Relaxed structures: CsSbTe2

Superlattices of CsSbTe2 and CsBiTe2 were built with (10-10) interfaces. Each has n planes of Sb and then n of Bi, and n was varied. Indices refer to the conventional cell of the ordered crystal (R3m). Each stands free: its atoms and lattice relaxed, so the two kinds of layer share one in-plane lattice. The two pure crystals are given unstrained, in the same structure.

CsSbTe2 (R3m), relaxed in rMS-RPBEl (VASP):
{"group": "R3m", "cell": {"a": 4.58, "c": 27.184}, "sites": [["Cs", "3a", 0, 0, 0.9999], ["Sb", "3a", 0, 0, 0.8325], ["Te", "3a", 0, 0, 0.227], ["Te", "3a", 0, 0, 0.4383]]}

Cs2BiSbTe4 (Pm), 1 + 1 superlattice, relaxed in PBEsol (VASP):
{"group": "Pm", "cell": {"a": 7.812, "b": 4.518, "c": 9.207, "beta": 106.42}, "sites": [["Bi", "1a", 0.1677, 0, 0.5041], ["Cs", "1a", 0.0013, 0, 0.004], ["Cs", "1b", 0.5002, 0.5, 0.9961], ["Sb", "1b", 0.6668, 0.5, 0.5011], ["Te", "1a", 0.571, 0, 0.6934], ["Te", "1a", 0.7639, 0, 0.3092], ["Te", "1b", 0.0586, 0.5, 0.6975], ["Te", "1b", 0.2751, 0.5, 0.3084]]}

Cs2BiSbTe4 (Pm), 1 + 1 superlattice, relaxed in r2SCAN (VASP):
{"group": "Pm", "cell": {"a": 7.918, "b": 4.577, "c": 9.368, "beta": 106.37}, "sites": [["Bi", "1a", 0.1678, 0, 0.5041], ["Cs", "1a", 0.001, 0, 0.0033], ["Cs", "1b", 0.5003, 0.5, 0.9968], ["Sb", "1b", 0.6664, 0.5, 0.5009], ["Te", "1a", 0.5694, 0, 0.6911], ["Te", "1a", 0.7651, 0, 0.3117], ["Te", "1b", 0.0589, 0.5, 0.695], ["Te", "1b", 0.2756, 0.5, 0.3108]]}

Cs2BiSbTe4 (Pm), 1 + 1 superlattice, relaxed in rMS-RPBEl (VASP):
{"group": "Pm", "cell": {"a": 7.999, "b": 4.629, "c": 9.464, "beta": 106.35}, "sites": [["Bi", "1a", 0.1675, 0, 0.5036], ["Cs", "1a", 0.0013, 0, 0.0033], ["Cs", "1b", 0.5003, 0.5, 0.9965], ["Sb", "1b", 0.6668, 0.5, 0.5015], ["Te", "1a", 0.5678, 0, 0.6859], ["Te", "1a", 0.7665, 0, 0.3174], ["Te", "1b", 0.0569, 0.5, 0.6895], ["Te", "1b", 0.2775, 0.5, 0.3162]]}

Cs2BiSbTe4 (Pm), 2 + 2 superlattice, relaxed in HSE06 (VASP):
{"group": "Pm", "cell": {"a": 10.384, "b": 4.556, "c": 13.813, "beta": 99.97}, "sites": [["Bi", "1a", 0.3329, 0, 0.8301], ["Bi", "1b", 0.5871, 0.5, 0.0843], ["Cs", "1a", 0.5013, 0, 0.5003], ["Cs", "1a", 0.9992, 0, 0.0002], ["Cs", "1b", 0.2523, 0.5, 0.2517], ["Cs", "1b", 0.7476, 0.5, 0.7488], ["Sb", "1a", 0.8386, 0, 0.3345], ["Sb", "1b", 0.0813, 0.5, 0.5806], ["Te", "1a", 0.0378, 0, 0.7243], ["Te", "1a", 0.125, 0, 0.4374], ["Te", "1a", 0.5452, 0, 0.2332], ["Te", "1a", 0.6296, 0, 0.9347], ["Te", "1b", 0.2898, 0.5, 0.9802], ["Te", "1b", 0.3742, 0.5, 0.6813], ["Te", "1b", 0.7949, 0.5, 0.4781], ["Te", "1b", 0.8818, 0.5, 0.1913]]}

Cs2BiSbTe4 (Pm), 2 + 2 superlattice, relaxed in PBEsol (VASP):
{"group": "Pm", "cell": {"a": 10.253, "b": 4.521, "c": 13.651, "beta": 99.82}, "sites": [["Bi", "1a", 0.3321, 0, 0.8305], ["Bi", "1b", 0.5878, 0.5, 0.0838], ["Cs", "1a", 0.5018, 0, 0.5008], ["Cs", "1a", 0.9994, 0, 0.0004], ["Cs", "1b", 0.2535, 0.5, 0.2526], ["Cs", "1b", 0.7476, 0.5, 0.7483], ["Sb", "1a", 0.8377, 0, 0.3341], ["Sb", "1b", 0.0818, 0.5, 0.5808], ["Te", "1a", 0.0346, 0, 0.726], ["Te", "1a", 0.1285, 0, 0.4366], ["Te", "1a", 0.5433, 0, 0.2342], ["Te", "1a", 0.6317, 0, 0.9329], ["Te", "1b", 0.2873, 0.5, 0.9818], ["Te", "1b", 0.3756, 0.5, 0.68], ["Te", "1b", 0.7909, 0.5, 0.4785], ["Te", "1b", 0.8847, 0.5, 0.1895]]}

Cs2BiSbTe4 (Pm), 2 + 2 superlattice, relaxed in r2SCAN (VASP):
{"group": "Pm", "cell": {"a": 10.424, "b": 4.579, "c": 13.863, "beta": 100.03}, "sites": [["Bi", "1a", 0.3326, 0, 0.8304], ["Bi", "1b", 0.5873, 0.5, 0.084], ["Cs", "1a", 0.5017, 0, 0.5005], ["Cs", "1a", 0.9995, 0, 0.0004], ["Cs", "1b", 0.2528, 0.5, 0.2521], ["Cs", "1b", 0.7479, 0.5, 0.7486], ["Sb", "1a", 0.8379, 0, 0.3343], ["Sb", "1b", 0.0818, 0.5, 0.5808], ["Te", "1a", 0.0368, 0, 0.7255], ["Te", "1a", 0.1265, 0, 0.437], ["Te", "1a", 0.5441, 0, 0.2332], ["Te", "1a", 0.6304, 0, 0.934], ["Te", "1b", 0.2887, 0.5, 0.9807], ["Te", "1b", 0.3749, 0.5, 0.681], ["Te", "1b", 0.793, 0.5, 0.4783], ["Te", "1b", 0.8826, 0.5, 0.1901]]}

Cs2BiSbTe4 (Pm), 2 + 2 superlattice, relaxed in rMS-RPBEl (VASP):
{"group": "Pm", "cell": {"a": 10.532, "b": 4.631, "c": 14.004, "beta": 100.02}, "sites": [["Bi", "1a", 0.3326, 0, 0.8299], ["Bi", "1b", 0.5871, 0.5, 0.0842], ["Cs", "1a", 0.5017, 0, 0.5005], ["Cs", "1a", 0.9995, 0, 0.0008], ["Cs", "1b", 0.2524, 0.5, 0.2518], ["Cs", "1b", 0.7485, 0.5, 0.7494], ["Sb", "1a", 0.8377, 0, 0.3345], ["Sb", "1b", 0.082, 0.5, 0.5805], ["Te", "1a", 0.0406, 0, 0.7231], ["Te", "1a", 0.1227, 0, 0.4385], ["Te", "1a", 0.5476, 0, 0.2317], ["Te", "1a", 0.6269, 0, 0.9362], ["Te", "1b", 0.2922, 0.5, 0.9783], ["Te", "1b", 0.3715, 0.5, 0.6824], ["Te", "1b", 0.7968, 0.5, 0.4767], ["Te", "1b", 0.8788, 0.5, 0.1924]]}

CsBiTe2 (R3m), relaxed in HSE06 (VASP):
{"group": "R3m", "cell": {"a": 4.602, "c": 26.896}, "sites": [["Bi", "3a", 0, 0, 0.1676], ["Cs", "3a", 0, 0, 0.9998], ["Te", "3a", 0, 0, 0.5646], ["Te", "3a", 0, 0, 0.7702]]}

CsBiTe2 (R3m), relaxed in rMS-RPBEl (VASP):
{"group": "R3m", "cell": {"a": 4.668, "c": 27.307}, "sites": [["Bi", "3a", 0, 0, 0.1675], ["Cs", "3a", 0, 0, 0.9999], ["Te", "3a", 0, 0, 0.5632], ["Te", "3a", 0, 0, 0.7716]]}
